Relaxed structures: YOF

The crystal structure of YOF was changed from P4/nmm to R-3m, F-43m or C2/m. The composition was held, and the atoms and the lattice relaxed within each structure's symmetry.

YOF (P4/nmm), relaxed in PBEsol (GPAW):
{"group": "P4/nmm", "origin": 2, "cell": {"a": 3.796, "c": 5.4}, "sites": [["F", "2a", 0.25, 0.75, 0], ["O", "2b", 0.25, 0.75, 0.5], ["Y", "2c", 0.25, 0.25, 0.2882]]}

YOF (F-43m), relaxed in PBEsol (GPAW):
{"group": "F-43m", "cell": {"a": 5.331}, "sites": [["F", "4c", 0.25, 0.25, 0.25], ["O", "4d", 0.25, 0.25, 0.75], ["Y", "4a", 0, 0, 0]]}
